Ir2ZnAl (Pm-3m)

This crystal was built from Ir2ZnAl (Fm-3m) by rearranging the Al and Zn atoms into a pattern of space group Pm-3m.

Method
Structure relaxed by r2SCAN in the program VASP. Also run on that structure: rVV10 (VASP). Relaxed separately: PBEsol (Quantum ESPRESSO) and the machine-learned potential MACE-MPA-0.

Computing times, on virtual CPUs of a shared Intel Xeon server
Method | k-points | One run
r2SCAN (VASP) | 6×6×6 | not given
r2SCAN (GPAW) | 6×6×6 | 20 min on 8 CPUs
PBEsol (Quantum ESPRESSO) | 6×6×6 | not given
rVV10 (VASP) | 6×6×6 | not given
MACE-MPA-0 | n/a | under 1 s on 1 CPU
One run is the wall time to compute the 16-atom cell from scratch, at fixed geometry with those k-points, plus any analysis of its bands, orbitals and charges, which differs between methods.

The density of states is a broadened average over interpolated bands, and can be 20% or more from the value at the Fermi level itself.

Properties
Method | Formation energy (eV/atom) | Volume per atom (Å³) | Bulk modulus (GPa) | Density of states within 0.4 eV of E_F (states/eV per atom)
r2SCAN | −0.694 | 13.49 | n/a | 0.23
PBEsol | −0.584 | 13.33 | n/a | 0.27
MACE-MPA-0 | −0.593 | 13.72 | 231 | n/a
rVV10 | n/a | n/a | n/a | 0.27

It has no band gap in r2SCAN, and the states at the Fermi level are mainly Ir d. With 7×7×7 k-points in place of 6×6×6, r2SCAN gives a density of states within 0.4 eV of E_F of 0.28 states/eV per atom.

Stability
At 0 K, MACE-MPA-0 finds no imaginary vibration at the zone centre.

Structure
The crystal is cubic (Pm-3m). Its primitive cell in POSCAR format:
Ir2ZnAl
1.0
0 0 -5.9982
0 -5.9982 0
-5.9982 0 0
Al Zn Ir
4 4 8
Direct
0.5 0.5 0.5
0.5 0 0
0 0.5 0
0.5 0.5 0
0 0 0.5
0 0 0
0 0.5 0.5
0.5 0 0.5
0.7475 0.7475 0.7525
0.7475 0.2525 0.2475
0.2525 0.7475 0.2475
0.2525 0.2525 0.7525
0.2525 0.2525 0.2475
0.2525 0.7475 0.7525
0.7475 0.2525 0.7525
0.7475 0.7475 0.2475